Crystal record: Mg3CdPb2O8 (R-3m)

Mg3CdPb2O8 was built from Cd2SnO4 (Fd-3m) by replacing Sn by Pb, then replacing 75% of the Cd by Mg in an ordered pattern.

Method
The geometry is from LDA (VASP, 520 eV cutoff) under symmetry constraints. Single-point runs followed with r2SCAN (VASP). Values from the machine-learned potential MACE-MPA-0 follow a separate relaxation.

Computing times, on virtual CPUs of a shared server
Method | k-points | Work | Runs | Total CPU time
LDA (VASP) | 6×6×6 | 5 cells of 14 atoms, relaxed | 39 | 2.7 h
r2SCAN (VASP) | 6×6×6 | 5 cells of 14 atoms, fixed geometry | 17 | 73 min
MACE-MPA-0 | n/a | 5 cells of 14 atoms, relaxed, some with phonons and elastic constants | 75 | 0.7 min
This crystal was computed as one of a series. A total includes any relaxation, mostly from another method's geometry, and further runs for band edges, spin states, other properties or references, whose cells and meshes can differ.

Spin-orbit coupling is left out of the properties listed below, though the crystal holds Pb.

Properties
Property | LDA | MACE-MPA-0 | r2SCAN
Band gap (eV) | 0.00 | n/a | 0.18
Formation energy (eV/atom) | −2.006 | −1.817 | n/a
Volume per atom (Å³) | 12.26 | 13.10 | n/a
Bulk modulus (GPa) | n/a | 119 | n/a

It has no band gap in LDA, and the states at the Fermi level are mainly O p.

Stability
At 0 K, MACE-MPA-0 finds no imaginary vibration at the zone centre. Its LDA energy of mixing from Cd2PbO4 and Mg2PbO4 in the Fd-3m structure is +26 meV/atom.

Structure
The crystal is trigonal, R-3m (No. 166, hexagonal axes), with a = 6.248 Å, c = 15.232 Å. Its sites are O 18h (0.1559, 0.3117, 0.0949), 6c (0, 0, 0.2405); Mg 9d (0, 1/2, 1/2); Cd 3a (0, 0, 0); Pb 6c (0, 0, 0.3775).